Relaxed structures: Ba4BiI5

One point defect at a time was put into Ba4BiI5: I vacancy (6-fold site); Ba vacancy (6-fold site). The perfect cell has 30 atoms. Its lattice was held, and the atoms relaxed.

Ba4BiI5 (Immm), relaxed in HSE06:
{"group": "Immm", "cell": {"a": 5.241, "b": 9.494, "c": 20.123}, "sites": [["Ba", "4h", 0, 0.2569, 0.5], ["Ba", "4i", 0, 0, 0.1778], ["Bi", "2a", 0, 0, 0], ["I", "2d", 0, 0.5, 0], ["I", "8l", 0, 0.2508, 0.3281]]}

Ba4BiI5 (Immm), relaxed in r2SCAN+D4:
{"group": "Immm", "cell": {"a": 5.218, "b": 9.382, "c": 20.035}, "sites": [["Ba", "4h", 0, 0.2553, 0.5], ["Ba", "4i", 0, 0, 0.1792], ["Bi", "2a", 0, 0, 0], ["I", "2d", 0, 0.5, 0], ["I", "8l", 0, 0.2445, 0.3281]]}

A neutral I vacancy (6-fold site) in Ba4BiI5 (Immm), 30-atom cell, spin-polarized, relaxed in HSE06:
29
Lattice="3.6101 5.2406 -8.7803 -11.1105 -2.6203 0.5641 -3.6101 10.4812 8.7803" pbc="T T T"
Ba -8.295 5.202 -6.052
I -4.979 4.996 -4.787
I 1.69 5.239 -4.411
I -9.257 7.821 -3.797
I -2.381 7.803 -3.34
Ba 0.606 2.655 -2.204
Ba 0.814 13.072 -2.171
Ba 0.85 7.853 -2.094
Ba -3.361 0.123 -1.329
Ba -3.319 10.479 -1.264
Ba -3.333 5.128 -1.225
I -7.107 0.12 -0.563
I -6.989 10.399 -0.483
I -7.003 5.218 -0.306
Bi -11.096 2.618 0.621
Bi -11.085 7.878 0.612
I -4.097 13.166 0.946
I -4.095 7.846 0.993
I -4.136 2.57 1.12
Ba -7.794 13.141 1.531
Ba -7.776 2.57 1.929
Ba -7.747 7.882 1.932
Ba -11.948 5.243 2.747
Ba -11.892 10.518 2.742
I -8.747 5.231 4.034
I -8.558 10.735 3.959
I -1.876 10.522 4.382
I -6.007 7.889 5.366
Bi -3.634 10.467 8.727

A neutral I vacancy (6-fold site) in Ba4BiI5 (Immm), 30-atom cell, spin-polarized, relaxed in PBEsol:
29
Lattice="3.5218 5.1661 -8.5656 -10.8661 -2.5831 0.5392 -3.5218 10.3322 8.5656" pbc="T T T"
Ba -8.133 5.128 -5.915
I -4.885 4.894 -4.611
I 1.6 5.17 -4.337
I -9.047 7.706 -3.728
I -2.326 7.683 -3.323
Ba 0.609 2.616 -2.196
Ba 0.85 7.744 -2.074
Ba -3.343 0.072 -1.294
Ba -3.269 10.33 -1.273
Ba -3.315 5.096 -1.203
I -6.95 0.133 -0.575
I -6.807 10.242 -0.488
I -6.833 5.144 -0.29
Bi -10.856 2.582 0.575
Bi -10.837 7.766 0.578
I -4.01 12.969 0.947
I -4.018 7.742 0.984
I -4.067 2.53 1.085
Ba -7.599 12.956 1.49
Ba -7.587 2.527 1.921
Ba -7.551 7.778 1.912
Ba -11.684 5.169 2.685
Ba -11.617 10.371 2.684
I -8.356 10.615 3.914
I -8.552 5.159 3.996
I -1.8 10.371 4.276
I -5.862 7.787 5.185
Ba -2.703 7.719 6.415
Bi -3.551 10.316 8.492

A neutral I vacancy (6-fold site) in Ba4BiI5 (Immm), 30-atom cell, spin-polarized, relaxed in r2SCAN:
29
Lattice="3.5953 5.2395 -8.7444 -11.1075 -2.6197 0.5444 -3.5953 10.479 8.7444" pbc="T T T"
Ba -8.304 5.202 -6.038
I -5 4.983 -4.738
I 1.685 5.241 -4.395
I -9.241 7.818 -3.794
I -2.371 7.804 -3.374
Ba 0.592 2.653 -2.217
Ba 0.819 13.069 -2.173
Ba 0.851 7.851 -2.096
Ba -3.383 0.123 -1.337
Ba -3.333 10.478 -1.279
Ba -3.353 5.124 -1.242
I -7.103 0.128 -0.606
I -6.977 10.395 -0.517
I -6.994 5.212 -0.343
Bi -11.093 2.615 0.597
Bi -11.083 7.876 0.589
I -4.102 7.843 1.008
I -4.103 13.165 0.968
I -4.141 2.568 1.147
Ba -7.784 13.143 1.512
Ba -7.764 2.568 1.926
Ba -7.734 7.879 1.922
Ba -11.948 5.24 2.723
Ba -11.885 10.516 2.72
I -8.759 5.232 4.047
I -8.561 10.743 3.96
I -1.842 10.516 4.371
I -5.979 7.889 5.302
Bi -3.621 10.465 8.688

A neutral I vacancy (6-fold site) in Ba4BiI5 (Immm), 30-atom cell, spin-polarized, relaxed in r2SCAN+D4:
29
Lattice="3.5677 5.218 -8.6772 -11.0489 -2.609 0.5292 -3.5677 10.4359 8.6772" pbc="T T T"
Ba -8.263 5.181 -5.995
I -4.977 4.953 -4.688
I 1.674 5.221 -4.361
I -9.196 7.785 -3.775
I -2.36 7.773 -3.368
Ba 0.564 2.64 -2.22
Ba 0.814 13.016 -2.162
Ba 0.845 7.818 -2.087
Ba -3.378 0.126 -1.333
Ba -3.323 10.436 -1.274
Ba -3.347 5.098 -1.242
I -7.068 0.134 -0.64
I -6.933 10.351 -0.54
I -6.951 5.189 -0.366
Bi -11.034 2.603 0.58
Bi -11.022 7.842 0.575
I -4.088 7.808 1.014
I -4.085 13.114 0.985
I -4.125 2.557 1.158
Ba -7.73 13.095 1.485
Ba -7.715 2.555 1.908
Ba -7.682 7.845 1.904
Ba -11.884 5.217 2.697
Ba -11.811 10.474 2.699
I -8.503 10.71 3.933
I -8.714 5.209 4.028
I -1.828 10.472 4.336
I -5.939 7.857 5.243
Bi -3.593 10.423 8.619

A neutral Ba vacancy (6-fold site) in Ba4BiI5 (Immm), 30-atom cell, spin-polarized, relaxed in HSE06:
29
Lattice="3.6101 5.2406 -8.7803 -11.1105 -2.6203 0.5641 -3.6101 10.4812 8.7803" pbc="T T T"
Bi 3.584 5.286 -8.717
Ba -4.181 2.618 -6.82
Ba 2.601 7.759 -6.327
I -5.226 5.237 -4.714
I 1.78 5.058 -4.328
I -2.337 2.609 -3.476
I -2.261 7.812 -3.461
Ba 0.867 2.561 -2.109
Ba -3.351 10.449 -1.535
Ba -3.493 5.267 -1.41
Ba -3.342 -0.003 -1.343
I -7.008 10.53 -0.353
I -7.004 -0.011 -0.263
I -7.07 5.192 -0.305
Bi 0.018 10.536 -0.044
Bi -0.039 5.118 0.095
I -4.08 7.932 0.827
I -4.06 13.031 0.814
I -4.08 2.617 0.89
Ba -7.649 7.829 1.83
Ba -7.636 2.646 2.019
Ba -0.861 7.849 2.094
Ba -0.886 13.183 2.154
I -8.793 5.311 4.022
I -8.797 10.411 3.999
I -1.775 10.506 4.317
I -1.795 5.438 4.365
I -5.882 7.91 5.243
Ba -2.714 7.978 6.6

A neutral Ba vacancy (6-fold site) in Ba4BiI5 (Immm), 30-atom cell, spin-polarized, relaxed in PBEsol:
29
Lattice="3.5218 5.1661 -8.5656 -10.8661 -2.5831 0.5392 -3.5218 10.3322 8.5656" pbc="T T T"
Ba -4.025 2.589 -6.637
Ba 2.504 7.724 -6.091
I -5.108 5.155 -4.573
I 1.727 5.028 -4.201
I -2.276 2.568 -3.442
I -2.172 7.694 -3.385
Ba 0.878 2.505 -2.136
Ba -3.294 10.301 -1.499
Ba -3.44 5.173 -1.385
Ba -3.337 0.006 -1.348
I -6.825 10.384 -0.369
I -6.828 -0.015 -0.307
I -6.941 5.111 -0.34
Bi 0.021 10.411 -0.05
Bi -0.036 0.107 0.086
Bi -0.031 4.941 0.074
I -4.004 7.801 0.821
I -4.003 12.863 0.827
I -4.019 2.572 0.881
Ba -7.471 7.718 1.791
Ba -7.447 2.59 1.974
Ba -0.816 7.696 1.986
Ba -0.869 12.99 2.113
I -8.597 5.218 3.939
I -8.603 10.28 3.942
I -1.715 10.32 4.171
I -1.775 5.389 4.317
I -5.755 7.8 5.078
Ba -2.647 7.895 6.437

A neutral Ba vacancy (6-fold site) in Ba4BiI5 (Immm), 30-atom cell, spin-polarized, relaxed in r2SCAN:
29
Lattice="3.5953 5.2395 -8.7444 -11.1075 -2.6197 0.5444 -3.5953 10.479 8.7444" pbc="T T T"
Bi 3.569 5.292 -8.679
Ba -4.166 2.619 -6.802
Ba 2.59 7.78 -6.299
I -5.233 5.251 -4.693
I 1.764 5.089 -4.29
I -2.32 2.608 -3.512
I -2.207 7.819 -3.466
Ba 0.871 2.555 -2.118
Ba -3.362 10.44 -1.526
Ba -3.362 -0.001 -1.36
Ba -3.496 5.271 -1.431
I -7.101 5.199 -0.367
I -6.995 10.52 -0.392
I -6.989 -0.012 -0.32
Bi 0.012 10.529 -0.03
Bi -0.033 5.115 0.08
I -4.074 13.034 0.845
I -4.087 2.631 0.89
I -4.09 7.912 0.853
Ba -7.644 7.821 1.825
Ba -7.616 2.651 1.987
Ba -0.863 7.83 2.098
Ba -0.886 13.184 2.154
I -8.801 5.292 4.027
I -8.806 10.414 4.011
I -1.766 10.495 4.295
I -1.803 5.413 4.386
I -5.86 7.9 5.186
Ba -2.706 7.975 6.58

A neutral Ba vacancy (6-fold site) in Ba4BiI5 (Immm), 30-atom cell, spin-polarized, relaxed in r2SCAN+D4:
29
Lattice="3.5677 5.218 -8.6772 -11.0489 -2.609 0.5292 -3.5677 10.4359 8.6772" pbc="T T T"
Bi 3.539 5.273 -8.606
Ba -4.139 2.607 -6.756
Ba 2.567 7.759 -6.242
I -5.208 5.24 -4.662
I 1.742 5.091 -4.236
I -2.302 2.596 -3.512
I -2.161 7.791 -3.459
Ba 0.867 2.542 -2.108
Ba -3.347 10.392 -1.517
Ba -3.354 -0.002 -1.361
Ba -3.481 5.256 -1.439
I -7.08 5.182 -0.41
I -6.95 10.472 -0.414
I -6.943 -0.013 -0.348
Bi 0.01 10.475 -0.023
Bi -0.028 5.102 0.068
I -4.068 2.631 0.879
I -4.077 7.87 0.859
I -4.062 12.979 0.852
Ba -7.603 7.783 1.805
Ba -7.563 2.647 1.955
Ba -0.862 7.787 2.098
Ba -0.884 13.134 2.151
I -8.756 5.261 4.008
I -8.761 10.37 3.992
I -1.753 10.446 4.264
I -1.801 5.371 4.379
I -5.818 7.863 5.123
Ba -2.688 7.941 6.538
